Relaxed structures: Ti5NbCo6

Films of Ti5NbCo6 were cut with (001) or (010) faces. Each has the bulk's composition, and bare surfaces. Indices refer to the conventional cell of the ordered crystal (Immm). On the cubic axes of the simpler crystal in which Ti and Nb aren't told apart, (001) is of the type {110} and (010) is of the type {100}. The in-plane lattice was held at the bulk's, and all atoms relaxed.

The (001) surface of Ti5NbCo6 (Immm), 11.7 Å film, relaxed in r2SCAN:
24
Lattice="6.5333 0 0 0 4.0456 0 0 0 23.1109" pbc="T T F"
Ti 3.267 0 6.433
Ti 0 0 6.55
Co 1.69 2.023 6.795
Co 4.843 2.023 6.795
Co 1.852 0 8.592
Co 4.681 0 8.592
Nb 0 2.023 8.571
Ti 3.267 2.023 8.552
Ti 0 0 10.448
Co 1.763 2.023 10.585
Co 4.771 2.023 10.585
Ti 3.267 0 10.677
Ti 0 2.023 12.434
Co 1.504 0 12.526
Co 5.029 0 12.526
Ti 3.267 2.023 12.663
Nb 3.267 0 14.54
Co 1.414 2.023 14.519
Co 5.119 2.023 14.519
Ti 0 0 14.559
Co 1.577 0 16.316
Co 4.957 0 16.316
Ti 3.267 2.023 16.561
Ti 0 2.023 16.678

The (001) surface of Ti5NbCo6 (Immm), 11.7 Å film, relaxed in PBEsol:
24
Lattice="6.4567 0 0 0 4.0298 0 0 0 23.1109" pbc="T T F"
Ti 3.228 0 6.465
Ti 0 0 6.613
Co 1.687 2.015 6.799
Co 4.77 2.015 6.799
Co 1.824 0 8.583
Co 4.632 0 8.583
Nb 0 2.015 8.587
Ti 3.228 2.015 8.572
Ti 0 0 10.454
Co 1.735 2.015 10.589
Co 4.721 2.015 10.589
Ti 3.228 0 10.674
Ti 0 2.015 12.437
Co 1.493 0 12.522
Co 4.964 0 12.522
Ti 3.228 2.015 12.657
Ti 0 0 14.539
Nb 3.228 0 14.524
Co 1.404 2.015 14.528
Co 5.053 2.015 14.528
Co 1.541 0 16.312
Co 4.915 0 16.312
Ti 3.228 2.015 16.498
Ti 0 2.015 16.646

The (010) surface of Ti5NbCo6 (Immm), 9.7 Å film, relaxed in r2SCAN:
36
Lattice="11.7301 0 0 0 4.0456 0 0 0 22.3582" pbc="T T F"
Co 5.865 0 6.648
Co 3.794 2.023 6.712
Co 7.936 2.023 6.712
Nb 0 0 7.778
Ti 3.756 0 7.919
Ti 7.974 0 7.919
Ti 5.865 2.023 7.876
Ti 1.711 2.023 8.058
Ti 10.019 2.023 8.058
Co 5.865 0 9.307
Co 3.88 2.023 9.409
Co 7.85 2.023 9.409
Co 1.942 0 9.677
Co 9.788 0 9.677
Co 0 2.023 9.797
Ti 0 0 11.179
Ti 4.136 0 11.179
Ti 7.594 0 11.179
Ti 2.162 2.023 11.179
Nb 5.865 2.023 11.179
Ti 9.568 2.023 11.179
Co 0 2.023 12.561
Co 1.942 0 12.681
Co 9.788 0 12.681
Co 3.88 2.023 12.949
Co 7.85 2.023 12.949
Co 5.865 0 13.051
Ti 1.711 2.023 14.3
Ti 10.019 2.023 14.3
Ti 3.756 0 14.439
Ti 7.974 0 14.439
Ti 5.865 2.023 14.482
Nb 0 0 14.58
Co 3.794 2.023 15.647
Co 7.936 2.023 15.647
Co 5.865 0 15.71

The (010) surface of Ti5NbCo6 (Immm), 9.7 Å film, relaxed in PBEsol:
36
Lattice="11.7059 0 0 0 4.0298 0 0 0 22.3582" pbc="T T F"
Co 5.853 0 6.703
Co 3.808 2.015 6.755
Co 7.898 2.015 6.755
Nb 0 0 7.845
Ti 5.853 2.015 7.93
Ti 3.754 0 7.959
Ti 7.952 0 7.959
Ti 1.719 2.015 8.069
Ti 9.987 2.015 8.069
Co 5.853 0 9.353
Co 3.87 2.015 9.446
Co 7.836 2.015 9.446
Co 1.932 0 9.679
Co 9.774 0 9.679
Co 0 2.015 9.797
Ti 0 0 11.179
Ti 4.097 0 11.179
Ti 7.609 0 11.179
Ti 2.135 2.015 11.179
Nb 5.853 2.015 11.179
Ti 9.571 2.015 11.179
Co 0 2.015 12.562
Co 1.932 0 12.679
Co 9.774 0 12.679
Co 3.87 2.015 12.912
Co 7.836 2.015 12.912
Co 5.853 0 13.005
Ti 1.719 2.015 14.289
Ti 9.987 2.015 14.289
Ti 3.754 0 14.399
Ti 7.952 0 14.399
Ti 5.853 2.015 14.428
Nb 0 0 14.513
Co 3.808 2.015 15.603
Co 7.898 2.015 15.603
Co 5.853 0 15.655
